Relaxed structures: KNaLiAs

In KNaLiAs, every As atom was replaced by P or Sb. Each began in the structure of KNaLiAs, and the atoms and the lattice relaxed within its symmetry.

KNaLiAs (R3m), relaxed in PBEsol (VASP):
{"group": "R3m", "cell": {"a": 4.691, "c": 17.393}, "sites": [["As", "3a", 0, 0, 0.7929], ["K", "3a", 0, 0, 0.0001], ["Li", "3a", 0, 0, 0.4594], ["Na", "3a", 0, 0, 0.1883]]}

KNaLiAs (R3m), relaxed in LDA (SIESTA):
{"group": "R3m", "cell": {"a": 4.631, "c": 16.78}, "sites": [["As", "3a", 0, 0, 0.208], ["K", "3a", 0, 0, 0.0003], ["Li", "3a", 0, 0, 0.5408], ["Na", "3a", 0, 0, 0.8102]]}

KNaLiP (R3m), relaxed in PBEsol (VASP):
{"group": "R3m", "cell": {"a": 4.565, "c": 17.176}, "sites": [["K", "3a", 0, 0, 0.9992], ["Li", "3a", 0, 0, 0.541], ["Na", "3a", 0, 0, 0.8123], ["P", "3a", 0, 0, 0.2068]]}

KNaLiP (R3m), relaxed in LDA (SIESTA):
{"group": "R3m", "cell": {"a": 4.518, "c": 16.597}, "sites": [["K", "3a", 0, 0, 0.0002], ["Li", "3a", 0, 0, 0.4588], ["Na", "3a", 0, 0, 0.1891], ["P", "3a", 0, 0, 0.7926]]}

KNaLiSb (R3m), relaxed in PBEsol (VASP):
{"group": "R3m", "cell": {"a": 4.995, "c": 17.819}, "sites": [["K", "3a", 0, 0, 0.9992], ["Li", "3a", 0, 0, 0.4603], ["Na", "3a", 0, 0, 0.1896], ["Sb", "3a", 0, 0, 0.7915]]}

KNaLiSb (R3m), relaxed in r2SCAN (VASP):
{"group": "R3m", "cell": {"a": 5.033, "c": 18.083}, "sites": [["K", "3a", 0, 0, 0.0006], ["Li", "3a", 0, 0, 0.5385], ["Na", "3a", 0, 0, 0.8135], ["Sb", "3a", 0, 0, 0.2067]]}

KNaLiSb (R3m), relaxed in LDA (SIESTA):
{"group": "R3m", "cell": {"a": 4.921, "c": 17.177}, "sites": [["K", "3a", 0, 0, 0.0012], ["Li", "3a", 0, 0, 0.5395], ["Na", "3a", 0, 0, 0.809], ["Sb", "3a", 0, 0, 0.2097]]}

KNaLiSb (R3m), held on the lattice of KNaLiAs, relaxed in PBEsol (VASP):
{"group": "R3m", "cell": {"a": 4.691, "c": 17.396}, "sites": [["K", "3a", 0, 0, 0.0021], ["Li", "3a", 0, 0, 0.5426], ["Na", "3a", 0, 0, 0.803], ["Sb", "3a", 0, 0, 0.2116]]}

KNaLiSb (R3m), held on the lattice of KNaLiAs, relaxed in r2SCAN (VASP):
{"group": "R3m", "cell": {"a": 4.713, "c": 17.525}, "sites": [["K", "3a", 0, 0, 0.0019], ["Li", "3a", 0, 0, 0.5424], ["Na", "3a", 0, 0, 0.8048], ["Sb", "3a", 0, 0, 0.2102]]}

KNaLiSb (R3m), held on the lattice of KNaLiAs, relaxed in LDA (SIESTA):
{"group": "R3m", "cell": {"a": 4.631, "c": 16.78}, "sites": [["K", "3a", 0, 0, 0.9972], ["Li", "3a", 0, 0, 0.4578], ["Na", "3a", 0, 0, 0.1984], ["Sb", "3a", 0, 0, 0.7873]]}
